Crystal record: Mg2CdZnS4 (P-42m)

This crystal was derived from Mg3ZnS4 (P-43m) by replacing 33.3% of the Mg by Cd in an ordered pattern.

The geometry is from r2SCAN (our DFT code, 500 eV cutoff) under symmetry constraints. Single-point runs followed with the hybrid HSE06 (VASP). Values from PBEsol (VASP) follow a separate relaxation.

Computing times, on virtual CPUs of a shared AMD EPYC server
Method | k-points | One run
r2SCAN (our DFT code) | 5×5×5 | 34 s on 1 CPU
PBEsol (VASP) | 5×5×5 | not given
r2SCAN+D3(BJ)-ATM (our DFT code) | 5×5×5 | 19 s on 1 CPU
TASK (VASP) | 5×5×5 | not given
PBE0-1/3 (VASP) | 3×3×3 | not given
HSE06 (VASP) | 3×3×3 | not given
One run is the wall time to compute the 8-atom cell from scratch, at fixed geometry with those k-points, plus any analysis of its bands, orbitals and charges, which differs between methods.

The formation energy's elemental references include the S8 molecule.

The crystal is tetragonal (P-42m). Its primitive cell in extended XYZ format, in Å:
8
Lattice="5.6118 0 0 0 5.6633 0 0 0 5.6633" pbc="T T T"
Cd 0 2.832 2.832
Mg 2.806 0 2.832
Mg 2.806 2.832 0
S 1.403 1.341 1.341
S 1.403 4.322 4.322
S 4.209 4.322 1.341
S 4.209 1.341 4.322
Zn 0 0 0

Mg has 4 S at 2.45 Å; Zn has 4 S at 2.36 Å; Cd has 4 S at 2.53 Å.

Property | Method and value
Band gap (eV) | r2SCAN gives 2.91, HSE06 gives 3.46, PBEsol gives 2.27
Formation energy (eV/atom) | r2SCAN gives −1.276, PBEsol gives −1.055
Volume per atom (Å³) | r2SCAN gives 22.50, PBEsol gives 22.19
Mean static permittivity | r2SCAN gives 7.5, PBEsol gives 7.9
Bulk modulus (GPa) | PBEsol gives 64
Harmonic-mean electron mass (m_e) | r2SCAN gives 0.232, PBEsol gives 0.203

In r2SCAN the gap is direct; the valence edge is mainly S p; the conduction edge is mainly S s, Mg s and Cd s. PBE0-1/3 typically makes a semiconductor's gap 1.1 eV too wide. The hybrid PBE0-1/3 in the program VASP disagrees on the band gap, giving 4.72 eV.

At 0 K, r2SCAN finds no imaginary vibration at the zone centre.